Relaxed structures: Pb2O3

A uniaxial stress strained Pb2O3 along [100]. Positive strain is tensile. The atoms and the rest of the lattice relaxed, so that the only stress is the imposed one.

Pb2O3 (Cmcm), relaxed in PBEsol (VASP):
{"group": "Cmcm", "cell": {"a": 3.351, "b": 11.08, "c": 8.158}, "sites": [["O", "4c", 0, 0.0768, 0.75], ["O", "8f", 0, 0.3722, 0.5365], ["Pb", "4a", 0, 0, 0], ["Pb", "4c", 0, 0.2703, 0.25]]}

Pb2O3 (Cmcm), -2% uniaxial strain along [100], relaxed in PBEsol (VASP):
{"group": "Cmcm", "cell": {"a": 3.284, "b": 11.146, "c": 8.188}, "sites": [["O", "4c", 0, 0.0754, 0.75], ["O", "8f", 0, 0.3716, 0.5374], ["Pb", "4a", 0, 0, 0], ["Pb", "4c", 0, 0.2701, 0.25]]}

Pb2O3 (Cmcm), -1% uniaxial strain along [100], relaxed in PBEsol (VASP):
{"group": "Cmcm", "cell": {"a": 3.318, "b": 11.112, "c": 8.172}, "sites": [["O", "4c", 0, 0.0761, 0.75], ["O", "8f", 0, 0.3719, 0.537], ["Pb", "4a", 0, 0, 0], ["Pb", "4c", 0, 0.2702, 0.25]]}

Pb2O3 (Cmcm), +1% uniaxial strain along [100], relaxed in PBEsol (VASP):
{"group": "Cmcm", "cell": {"a": 3.385, "b": 11.049, "c": 8.141}, "sites": [["O", "4c", 0, 0.0775, 0.75], ["O", "8f", 0, 0.3725, 0.5361], ["Pb", "4a", 0, 0, 0], ["Pb", "4c", 0, 0.2705, 0.25]]}

Pb2O3 (Cmcm), +2% uniaxial strain along [100], relaxed in PBEsol (VASP):
{"group": "Cmcm", "cell": {"a": 3.418, "b": 11.021, "c": 8.124}, "sites": [["O", "4c", 0, 0.0782, 0.75], ["O", "8f", 0, 0.3728, 0.5356], ["Pb", "4a", 0, 0, 0], ["Pb", "4c", 0, 0.2706, 0.25]]}

Pb2O3 (Cmcm), +2% uniaxial strain along [100], other dimensions held, relaxed in PBEsol (VASP):
{"group": "Cmcm", "cell": {"a": 3.418, "b": 11.08, "c": 8.157}, "sites": [["O", "4c", 0, 0.0776, 0.75], ["O", "8f", 0, 0.3733, 0.5345], ["Pb", "4a", 0, 0, 0], ["Pb", "4c", 0, 0.2722, 0.25]]}
